Computed properties of ZrMg2Al (Fm-3m)

ZrMg2Al was modelled from ZrCu2Al (Fm-3m) by replacing Cu by Mg.

How was it computed?
PBE: plane-wave DFT (VASP), gave the structure
MACE-MPA-0: machine-learned potential, relaxed for itself
LDA: plane-wave DFT (ABINIT), relaxed for itself

Computing times, on virtual CPUs of a shared server
Method | k-points | One run
PBE (VASP) | 11×11×11 | not given
LDA (ABINIT) | 11×11×11 | 68 s on 16 CPUs
MACE-MPA-0 | n/a | under 1 s on 1 CPU
One run is the wall time to compute the 4-atom cell from scratch, at fixed geometry with those k-points, plus any analysis of its bands, orbitals and charges, which differs between methods.

A machine-learned potential finds that this structure, once disturbed, distorts and gains at least 277 meV per atom. The density of states is a broadened average over interpolated bands, and can be 20% or more from the value at the Fermi level itself. The Fermi velocity is from interpolated bands, which at times puts it 10 to 20% too low.

Where are the atoms?
The crystal is cubic (Fm-3m). Its primitive cell in JSON:
{"lattice_angstrom": [[0.0, 3.4267, 3.4267], [3.4267, 0.0, 3.4267], [3.4267, 3.4267, 0.0]], "species": ["Al", "Mg", "Mg", "Zr"], "fractional": [[0.0, 0.0, 0.0], [0.75, 0.75, 0.75], [0.25, 0.25, 0.25], [0.5, 0.5, 0.5]]}

What does the calculation predict?
Property | PBE | MACE-MPA-0 | LDA
Formation energy (eV/atom) | 0.144 | 0.125 | n/a
Volume per atom (Å³) | 20.12 | 20.11 | 18.96
Density of states at E_F (states/eV per atom) | 1.00 | n/a | 0.96
Highest phonon at Γ (cm⁻¹) | 277 | 235 | n/a
Mean Fermi velocity (10⁵ m/s) | 3.8 | n/a | 3.9

It has no band gap in PBE, and the states at the Fermi level are mainly Zr d.

What is known of its stability?
At 0 K, PBE finds it unstable against strain. In PBE it is unstable against its elements.